Relaxed structures: CoC2N2S2

A uniaxial stress strained a sheet of CoC2N2S2 in its plane, at right angles to a shortest lattice vector. Positive strain is tensile. The atoms and the rest of the lattice relaxed, so that the only stress is the imposed one.

A sheet of CoC2N2S2, spin-polarized, relaxed in PBE (our DFT code):
7
Lattice="0 3.6544 0 -5.1334 -1.8272 0 0 0 16.0107" pbc="T T F"
S -0.766 1.827 6.532
C -2.397 1.827 6.803
N -3.537 1.827 7.088
Co 0 0 8.005
N -1.596 0 8.922
C -2.737 0 9.208
S -4.367 0 9.478

A sheet of CoC2N2S2, spin-polarized, relaxed in r2SCAN (VASP) (doubtful):
7
Lattice="0 3.7202 0 -5.2693 -1.8601 0 0 0 16.0107" pbc="T T F"
S -0.82 1.86 6.442
C -2.423 1.86 6.754
N -3.564 1.86 7.016
Co 0 0 8.005
N -1.705 0 8.994
C -2.847 0 9.257
S -4.449 0 9.569

A sheet of CoC2N2S2, +1.5% uniaxial strain in its plane, at right angles to a shortest lattice vector, spin-polarized, relaxed in PBE (our DFT code):
7
Lattice="0 3.6424 0 -5.2101 -1.8212 0 0 0 16.0107" pbc="T T F"
S -0.82 1.821 6.554
C -2.457 1.821 6.817
N -3.605 1.821 7.078
Co 0 0 8.005
N -1.605 0 8.933
C -2.754 0 9.194
S -4.39 0 9.457

A sheet of CoC2N2S2, +3% uniaxial strain in its plane, at right angles to a shortest lattice vector, spin-polarized, relaxed in PBE (our DFT code):
7
Lattice="0 3.6307 0 -5.2871 -1.8153 0 0 0 16.0107" pbc="T T F"
S -0.873 1.815 6.573
C -2.515 1.815 6.829
N -3.67 1.815 7.068
Co 0 0 8.005
N -1.617 0 8.943
C -2.772 0 9.181
S -4.414 0 9.438

A sheet of CoC2N2S2, +6% uniaxial strain in its plane, at right angles to a shortest lattice vector, spin-polarized, relaxed in PBE (our DFT code):
7
Lattice="0 3.6128 0 -5.4411 -1.8064 0 0 0 16.0107" pbc="T T F"
S -0.975 1.806 6.603
C -2.627 1.806 6.852
N -3.792 1.806 7.053
Co 0 0 8.005
N -1.649 0 8.958
C -2.814 0 9.159
S -4.467 0 9.407

A sheet of CoC2N2S2, +6% uniaxial strain in its plane, at right angles to a shortest lattice vector, spin-polarized, relaxed in r2SCAN (VASP) (doubtful):
7
Lattice="0 3.6491 0 -5.5847 -1.8246 0 0 0 16.0107" pbc="T T F"
S -0.999 1.825 6.516
C -2.627 1.825 6.794
N -3.783 1.825 6.993
Co 0 0 8.005
N -1.801 0 9.018
C -2.958 0 9.216
S -4.585 0 9.495

A sheet of CoC2N2S2, +6% uniaxial strain in its plane, at right angles to a shortest lattice vector, other dimensions held, spin-polarized, relaxed in PBE (our DFT code):
7
Lattice="0 3.655 0 -5.4411 -1.8275 0 0 0 16.0107" pbc="T T F"
S -0.973 1.827 6.61
C -2.626 1.827 6.858
N -3.791 1.827 7.058
Co 0 0 8.005
N -1.651 0 8.953
C -2.816 0 9.153
S -4.468 0 9.4
